Trigonal Hf3VP4 from first principles

This crystal was built from Hf3TiP4 (P3m1) by replacing Ti by V.

How was it computed?
Structure relaxed by r2SCAN in our DFT code. Relaxed separately: the hybrid HSE06 (our DFT code) and PBEsol (our DFT code).

Computing times, on virtual CPUs of a shared AMD EPYC server
Method | k-points | One run
r2SCAN (our DFT code) | 12×12×3 | 90 s on 2 CPUs
PBEsol (our DFT code) | 12×12×3 | 89 s on 1 CPU
r2SCAN+rVV10 (our DFT code) | 12×12×3 | 1.7 min on 1 CPU
TM (VASP) | 12×12×3 | not given
HSE06 (our DFT code) | 10×10×3 | 91 s on 12 CPUs
PBEsol+DMFT (w2dynamics) | 12×12×4 | not given
One run is the wall time to compute the 8-atom cell from scratch, at fixed geometry with those k-points, plus any analysis of its bands, orbitals and charges, which differs between methods. DMFT's k-points and times are for primitive cells, which can have fewer atoms, and one run covers its bands and all the iterations of its loop.

r2SCAN tends to overstate a metal's moments. The formation energy's elemental references include orthorhombic P. HSE06 tends to make a metal's bands too wide and its moments too large, so a GGA is often nearer to measurement. The density of states is a broadened average over interpolated bands, and can be 20% or more from the value at the Fermi level itself. The spins were started parallel, and another order may lie lower.

What does the calculation predict?
Property | r2SCAN | HSE06 | PBEsol
Formation energy (eV/atom) | −1.260 | −1.309 | −1.193
Spin moment per atom (μB) | 0.21 | 0.26 | 0.02
Volume per atom (Å³) | 17.24 | 17.40 | 16.47
Bulk modulus (GPa) | n/a | n/a | 154
Density of states at E_F (states/eV per atom) | 0.45 | 0.27 | 0.57
Shear modulus (GPa) | n/a | n/a | 87

It has no band gap in r2SCAN, and the states at the Fermi level are mainly V d and Hf d. It has none in HSE06 either. The machine-learned potential SevenNet-l3i5 disagrees on the shear modulus, giving 54 GPa. Dynamical mean-field theory (PBEsol+DMFT in w2dynamics; U = 4.9 eV and J = 0.64 eV on V d; a static U of 2 eV on P p) describes the paramagnet at 600 K. Such results depend on U and J, and some true Mott insulators stay metals. The paramagnet is a metal whose quasiparticles are damped, so its mass enhancement is rough. It has a mass enhancement of 1.9 and unscreened d moments of up to 1.1 μB.

What is known of its stability?
At 0 K, r2SCAN finds no imaginary vibration at the zone centre, though the machine-learned potential SevenNet-l3i5 finds it unstable, with imaginary vibration in a supercell of 32 atoms (down to 133i cm⁻¹).

Where are the atoms?
The crystal is trigonal (P3m1). Its primitive cell in POSCAR format:
Hf3VP4
1.0
3.6509 0 0
-1.8254 3.1618 0
0 0 11.9509
P V Hf
4 1 3
Direct
0 0 0.6525
0.3333 0.6667 0.1342
0.6667 0.3333 0.3942
0.6667 0.3333 0.8722
0.3333 0.6667 0.7783
0 0 0.9966
0 0 0.2721
0.3333 0.6667 0.5186